Ag4Cd2SiGeSe4Te4 (C2)

This crystal was built from Ag2HgGeSe2Te2 (Fmm2) by rearranging the Ge and Ag atoms into a pattern of space group C2, then replacing 50% of the Ge by Si in an ordered pattern, then replacing Hg by Cd.

How was it computed?
Structure relaxed by HSE06 in the program VASP. Relaxed separately: r2SCAN (VASP).

Computing times, on virtual CPUs of a shared Intel Xeon server
Method | k-points | One run
HSE06 (VASP) | 2×2×2 | 6.4 min on 12 CPUs
r2SCAN (VASP) | 4×4×3 | 3.9 min on 12 CPUs
mBEEF (VASP) | 4×4×3 | 5.7 min on 4 CPUs
M06-2X (VASP) | 2×2×2 | 5.2 min on 16 CPUs
One run is the wall time to compute the 16-atom cell from scratch, at fixed geometry with those k-points, plus any analysis of its bands, orbitals and charges, which differs between methods. Semilocal runs correct the energies, forces and stresses of HSE06 (VASP) for a coarse k-mesh, and a single run's time leaves them out.

Spin-orbit coupling is left out of the properties listed below, though the crystal holds Te. The HSE06 k-mesh is coarse, which can put its gap about 0.05 eV off.

Where are the atoms?
The crystal is monoclinic (C2). Its primitive cell in POSCAR format:
Ag4Cd2SiGeSe4Te4
1.0
-4.4489 -0.0339 -5.9331
-4.4489 -0.0339 5.9331
0.0692 8.859 0
Ag Se Si Ge Te Cd
4 4 1 1 4 2
Direct
0.229 0.7742 0.4965
0.7258 0.271 0.0035
0.749 0.751 0.25
0.2447 0.2553 0.75
0.8604 0.6405 0.974
0.3585 0.1453 0.4667
0.8595 0.6396 0.526
0.3547 0.1415 0.0333
0.2506 0.2494 0.25
0.748 0.752 0.75
0.385 0.6429 0.7443
0.8966 0.141 0.2444
0.8571 0.115 0.7557
0.359 0.6034 0.2556
0.7347 0.2658 0.4962
0.2342 0.7653 0.0038

What does the calculation predict?
Property | HSE06 | r2SCAN
Band gap (eV) | 1.24 | 0.68
Formation energy (eV/atom) | −0.355 | −0.304
Volume per atom (Å³) | 29.23 | 29.01

In HSE06 the gap is direct. M06-2X typically makes a semiconductor's gap 2.3 eV too wide. The hybrid M06-2X in the program VASP disagrees on the band gap, giving 3.79 eV. PBEsol in the program VASP disagrees on the band gap, giving 0.21 eV.

What is known of its stability?
At 0 K, the machine-learned potential MACE-MPA-0 finds no imaginary vibration at the zone centre.